Relaxed structures: Pb2ZrTiO6

In Pb2ZrTiO6, every Ti atom was replaced by Nb, Sn or Hf. Each began in the structure of Pb2ZrTiO6, and the atoms and the lattice relaxed within its symmetry.

Pb2ZrSnO6 (Fm-3m), unstable to distortion according to a learned potential, relaxed in PBE (VASP):
{"group": "Fm-3m", "cell": {"a": 8.308}, "sites": [["O", "24e", 0, 0, 0.2488], ["Pb", "8c", 0.25, 0.25, 0.25], ["Sn", "4a", 0, 0, 0], ["Zr", "4b", 0, 0, 0.5]]}

Pb2ZrHfO6 (Fm-3m), unstable to distortion according to a learned potential, relaxed in PBE (VASP):
{"group": "Fm-3m", "cell": {"a": 8.34}, "sites": [["Hf", "4a", 0, 0, 0], ["O", "24e", 0, 0, 0.2489], ["Pb", "8c", 0.25, 0.25, 0.25], ["Zr", "4b", 0, 0, 0.5]]}

Pb2ZrHfO6 (Fm-3m), held on the lattice of Pb2ZrTiO6, relaxed in PBE (VASP):
{"group": "Fm-3m", "cell": {"a": 8.148}, "sites": [["Hf", "4a", 0, 0, 0], ["O", "24e", 0, 0, 0.249], ["Pb", "8c", 0.25, 0.25, 0.25], ["Zr", "4b", 0, 0, 0.5]]}
